Computed properties of SrCdS2O8 (Amm2)

SrCdS2O8 was built from CaCdS2O8 (Amm2; itself made from CaSO4 by substitution) by replacing Ca by Sr.

Method
Structure relaxed by PBEsol in the program VASP. Also run on that structure: the hybrid PBE0@PBE (GPAW). Relaxed separately: the machine-learned potential SevenNet-l3i5.

Computing times, on virtual CPUs of a shared server
Method | k-points | One run
PBEsol (VASP) | 4×6×6 | not given
mBJ (VASP) | 4×6×6 | not given
PBE0@PBE (GPAW) | 2×3×3 | 1.8 min on 4 CPUs
SevenNet-l3i5 | n/a | 1.1 s on 1 CPU
One run is the wall time to compute the 12-atom cell from scratch, at fixed geometry with those k-points, plus any analysis of its bands, orbitals and charges, which differs between methods.

A machine-learned potential finds that this structure, once disturbed, distorts and gains at least 6 meV per atom. The PBE0@PBE k-mesh misses a band edge, which was reached by a step of 0.16 eV along the PBEsol bands. The formation energy's elemental references include the S8 molecule.

Structure
data_SrCdS2O8
_symmetry_space_group_name_H-M 'Amm2'
_symmetry_Int_Tables_number 38
_cell_length_a 7.14
_cell_length_b 7.048
_cell_length_c 6.337
_cell_angle_alpha 90
_cell_angle_beta 90
_cell_angle_gamma 90
loop_
_atom_site_label
_atom_site_fract_x
_atom_site_fract_y
_atom_site_fract_z
O1 0 0.1703 0.0189
O2 0.5 0.331 0.4795
O3 0.3321 0 0.7007
O4 0.1645 0 0.3025
S1 0 0 0.1602
S2 0.5 0 0.841
Sr1 0.5 0 0.3414
Cd1 0 0 0.6543

Properties
Property | Method and value
Band gap (eV) | PBEsol gives 2.97, PBE0@PBE gives 5.77
Formation energy (eV/atom) | PBEsol gives −1.884, SevenNet-l3i5 gives −1.775
Volume per atom (Å³) | PBEsol gives 13.29, SevenNet-l3i5 gives 13.97
Harmonic-mean electron mass (m_e) | PBEsol gives 0.520

In PBEsol the gap is indirect; the valence edge is mainly O p; the conduction edge is mainly Cd s and O s. mBJ in the program VASP disagrees on the harmonic-mean electron mass, giving 0.669 m_e.

Stability
At 0 K, SevenNet-l3i5 finds a vibration that is very soft or unstable.